Crystal record: Hf4PtPd3SiGe3 (Pm)

This crystal was derived from Hf4PtPd3Si4 (Pm; itself made from HfPdSi by substitution) by replacing 75% of the Si by Ge in an ordered pattern.

VASP relaxed the cell in PBE, with PBE PAW potentials (Si, Ge_d, Pd, Hf_pv, Pt), a 500 eV cutoff, Gaussian smearing of 0.02 eV. A copy was also relaxed with the machine-learned potential PET-MAD-S 1.6.

Computing times, on virtual CPUs of a shared server
Method | k-points | One run
PBE (VASP) | 4×6×3 | 4.3 min on 4 CPUs
PET-MAD-S 1.6 | n/a | under 1 s on 1 CPU
One run is the wall time to compute the 12-atom cell from scratch, at fixed geometry with those k-points, plus any analysis of its bands, orbitals and charges, which differs between methods.

The crystal is monoclinic, Pm (No. 6), with a = 6.660 Å, b = 3.944 Å, c = 7.702 Å, β = 90.1°. Its sites are Ge 1a (0.747, 0, 0.124), 1a (0.250, 0, 0.372), 1b (0.752, 1/2, 0.625); Si 1b (0.254, 1/2, 0.880); Pd 1a (0.861, 0, 0.439), 1b (0.633, 1/2, 0.937), 1a (0.351, 0, 0.052); Hf 1a (0.467, 0, 0.681), 1b (0.531, 1/2, 0.317), 1a (0.973, 0, 0.818), 1b (0.030, 1/2, 0.182); Pt 1b (0.150, 1/2, 0.573).

At 0 K, PET-MAD-S 1.6 finds no imaginary vibration in a supercell of 48 atoms.

Method | Formation energy (eV/atom) | Volume per atom (Å³) | Bulk modulus (GPa)
PBE | −0.882 | 16.86 | n/a
PET-MAD-S 1.6 | −0.923 | 16.55 | 160

It has no band gap in PBE.